Crystal record: Y4AgGa (P4/mmm)

This crystal was derived from Y4AgIn (P4/mmm) by replacing In by Ga.

We optimised the atoms and lattice with plane-wave r2SCAN in our DFT code, keeping the symmetry. For comparison we relaxed it with PBEsol (our DFT code).

Computing times, on virtual CPUs of a shared AMD EPYC server
Method | k-points | One run
r2SCAN (our DFT code) | 10×10×3 | 44 s on 1 CPU
PBEsol (our DFT code) | 10×10×3 | 27 s on 1 CPU
rSCAN (GPAW) | 10×10×3 | not given
SCAN+rVV10 (VASP) | 10×10×3 | not given
HSE06 (our DFT code) | 8×8×3 | 41 s on 4 CPUs
HSE12s+SOC (our DFT code) | 8×8×3 | 3.4 min on 12 CPUs
One run is the wall time to compute the 6-atom cell from scratch, at fixed geometry with those k-points, plus any analysis of its bands, orbitals and charges, which differs between methods.

The plasma energy is the unscreened one, from the bands' slopes on the Fermi surface, which was sampled on a fine grid of its own, and not on the k-mesh. It is not the plasmon's energy, which is shifted by transitions between bands. Among metals that have been measured, Drude fits to optical data mostly come within 10% of such values for simple and noble metals. They are up to about 40% lower for transition metals and their compounds, and lower still for strongly correlated ones. The mean over directions is a root mean square, and can be far from the value in any one direction: here the values in the basal plane and along c differ by a factor of up to 1.5. The resistivity is only the part that phonons cause in a perfect, ordered crystal, by the Boltzmann equation with harmonic phonons and no thermal expansion. In tests, half of 74 compounds measured 1.1 to 2 times r2SCAN's value, or 1.2 to 2.1 times PBEsol's, in part from their defects. A quarter measured more, carbides often several times as much, and a few about a third less than was computed. With a mean free path under about 3 nm a real metal's resistivity begins to saturate. That is left out, and may be why PBEsol puts titanium's and vanadium's about 25% high. Vanadium's is 60% high in r2SCAN, which makes its coupling too strong. The mean over directions is the inverse of the mean conductivity, and is near a polycrystal's value.

The crystal is tetragonal (P4/mmm). Its primitive cell in POSCAR format:
Y4AgGa
1.0
3.5459 0 0
0 3.5459 0
0 0 12.8693
Y Ag Ga
4 1 1
Direct
0 0 0.3593
0 0 0.6407
0.5 0.5 0.1455
0.5 0.5 0.8545
0 0 0
0.5 0.5 0.5

Formation energy (eV/atom): r2SCAN gives −0.318, PBEsol gives −0.301
Volume per atom (Å³): r2SCAN gives 26.97, PBEsol gives 25.66
Resistivity from phonons at 300 K (mean over directions), in μΩ cm: r2SCAN gives 138, PBEsol gives 137
Drude plasma energy (mean over directions), in eV: r2SCAN gives 2.79, PBEsol gives 2.85

It has no band gap in r2SCAN, and the states at the Fermi level are mainly Y d. It has none in HSE06 or HSE12s+SOC either.

At 0 K, r2SCAN finds no imaginary vibration in a supercell of 192 atoms.